Relaxed structures: Rb5ClI4

Films of Rb5ClI4 were cut with (001), (010) or (100) faces. Each has the bulk's composition, and bare surfaces. Indices refer to the conventional cell of the ordered crystal (Immm). On the cubic axes of the simpler crystal in which Cl and I aren't told apart, (001) is of the type {110}, (010) is of the type {100} and (100) is of the type {110}. The in-plane lattice was held at the bulk's, and all atoms relaxed.

Rb5ClI4 (Immm), relaxed in PBEsol (GPAW):
{"group": "Immm", "cell": {"a": 5.011, "b": 7.182, "c": 25.378}, "sites": [["Cl", "2d", 0, 0.5, 0], ["I", "4j", 0, 0.5, 0.1934], ["I", "4j", 0, 0.5, 0.4], ["Rb", "2a", 0, 0, 0], ["Rb", "4i", 0, 0, 0.2033], ["Rb", "4i", 0, 0, 0.4124]]}

The (001) surface of Rb5ClI4 (Immm), 12.7 Å film, relaxed in r2SCAN (VASP):
10
Lattice="7.288 0 0 0 5.0939 0 0 0 23.3259" pbc="T T F"
Rb 3.644 2.547 6.582
I 0 2.547 6.676
I 3.644 0 9.104
Rb 0 0 9.352
Cl 0 2.547 11.663
Rb 3.644 2.547 11.663
Rb 0 0 13.973
I 3.644 0 14.222
I 0 2.547 16.65
Rb 3.644 2.547 16.744

The (001) surface of Rb5ClI4 (Immm), 12.7 Å film, relaxed in PBEsol (GPAW):
10
Lattice="7.1823 0 0 0 5.0111 0 0 0 23.3259" pbc="T T F"
Rb 3.591 2.506 6.647
I 0 2.506 6.728
I 3.591 0 9.129
Rb 0 0 9.37
Cl 0 2.506 11.663
Rb 3.591 2.506 11.663
Rb 0 0 13.956
I 3.591 0 14.197
I 0 2.506 16.598
Rb 3.591 2.506 16.679

The (010) surface of Rb5ClI4 (Immm), 10.8 Å film, relaxed in r2SCAN (VASP):
30
Lattice="25.7099 0 0 0 5.0939 0 0 0 20.1893" pbc="T T F"
I 4.94 0 6.376
I 10.256 0 6.435
I 15.454 0 6.435
I 20.769 0 6.376
Rb 7.599 2.547 6.443
Rb 18.111 2.547 6.443
Rb 2.24 2.547 6.513
Rb 23.47 2.547 6.513
Cl 0 0 6.716
Rb 12.855 2.547 6.717
Rb 0 0 10.095
Rb 5.191 0 10.095
Rb 10.529 0 10.095
Rb 15.181 0 10.095
Rb 20.518 0 10.095
I 2.581 2.547 10.095
I 7.837 2.547 10.095
Cl 12.855 2.547 10.095
I 17.873 2.547 10.095
I 23.129 2.547 10.095
Cl 0 0 13.473
Rb 12.855 2.547 13.472
Rb 2.24 2.547 13.676
Rb 7.599 2.547 13.747
Rb 18.111 2.547 13.747
Rb 23.47 2.547 13.676
I 4.94 0 13.814
I 10.256 0 13.754
I 15.454 0 13.754
I 20.769 0 13.814

The (010) surface of Rb5ClI4 (Immm), 10.8 Å film, relaxed in PBEsol (GPAW):
30
Lattice="25.3787 0 0 0 5.0111 0 0 0 20.1893" pbc="T T F"
I 4.879 0 6.428
I 20.499 0 6.428
I 10.122 0 6.479
I 15.257 0 6.479
Rb 7.501 2.506 6.498
Rb 17.878 2.506 6.498
Rb 2.218 2.506 6.563
Rb 23.161 2.506 6.563
Cl 0 0 6.749
Rb 12.689 2.506 6.761
Rb 0 0 10.095
Rb 5.131 0 10.095
Rb 10.393 0 10.095
Rb 14.986 0 10.095
Rb 20.248 0 10.095
I 2.553 2.506 10.095
I 7.742 2.506 10.095
Cl 12.689 2.506 10.095
I 17.637 2.506 10.095
I 22.825 2.506 10.095
Cl 0 0 13.44
Rb 12.689 2.506 13.428
Rb 2.218 2.506 13.627
Rb 23.161 2.506 13.627
I 10.122 0 13.71
I 15.257 0 13.71
Rb 7.501 2.506 13.691
Rb 17.878 2.506 13.691
I 4.879 0 13.761
I 20.499 0 13.761

The (100) surface of Rb5ClI4 (Immm), 10.0 Å film, relaxed in r2SCAN (VASP):
40
Lattice="25.7099 0 0 0 7.288 0 0 0 20.5232" pbc="T T F"
I 2.542 0 6.347
I 23.168 0 6.347
I 7.906 0 6.352
I 17.804 0 6.352
Rb 7.696 3.644 6.484
Rb 18.013 3.644 6.484
Rb 12.855 3.644 6.588
Rb 2.339 3.644 6.713
Rb 23.371 3.644 6.713
Cl 12.855 0 6.835
Rb 5.224 0 8.802
Rb 20.486 0 8.802
Rb 0 0 8.889
Cl 0 3.644 8.948
Rb 10.514 0 8.967
Rb 15.196 0 8.967
I 5.106 3.644 8.981
I 10.252 3.644 9.036
I 15.458 3.644 9.036
I 20.604 3.644 8.981
I 2.603 0 11.487
I 7.749 0 11.542
I 17.961 0 11.542
I 23.107 0 11.487
Cl 12.855 0 11.575
Rb 2.341 3.644 11.556
Rb 12.855 3.644 11.634
Rb 23.369 3.644 11.556
Rb 7.631 3.644 11.721
Rb 18.079 3.644 11.721
Cl 0 3.644 13.689
Rb 10.516 0 13.811
Rb 15.194 0 13.811
Rb 0 0 13.936
Rb 5.158 0 14.039
Rb 20.551 0 14.039
I 4.949 3.644 14.171
I 10.313 3.644 14.176
I 15.397 3.644 14.176
I 20.761 3.644 14.171

The (100) surface of Rb5ClI4 (Immm), 10.0 Å film, relaxed in PBEsol (GPAW):
40
Lattice="25.3787 0 0 0 7.1823 0 0 0 20.5232" pbc="T T F"
I 2.509 0 6.4
I 7.806 0 6.401
I 17.573 0 6.401
I 22.869 0 6.4
Rb 7.597 3.591 6.55
Rb 17.782 3.591 6.55
Rb 12.689 3.591 6.663
Rb 2.317 3.591 6.777
Rb 23.062 3.591 6.777
Cl 12.689 0 6.877
Rb 5.159 0 8.806
Rb 20.219 0 8.806
Rb 0 0 8.9
Rb 10.373 0 8.972
Rb 15.006 0 8.972
Cl 0 3.591 8.961
I 5.046 3.591 9.005
I 20.333 3.591 9.005
I 10.113 3.591 9.058
I 15.266 3.591 9.058
I 2.577 0 11.465
I 7.644 0 11.519
I 17.735 0 11.519
I 22.802 0 11.465
Cl 12.689 0 11.562
Rb 2.316 3.591 11.551
Rb 12.689 3.591 11.623
Rb 23.062 3.591 11.551
Rb 7.53 3.591 11.717
Rb 17.849 3.591 11.717
Cl 0 3.591 13.647
Rb 10.372 0 13.746
Rb 15.006 0 13.746
Rb 0 0 13.86
Rb 5.092 0 13.974
Rb 20.286 0 13.974
I 4.883 3.591 14.122
I 10.18 3.591 14.123
I 15.199 3.591 14.123
I 20.495 3.591 14.122
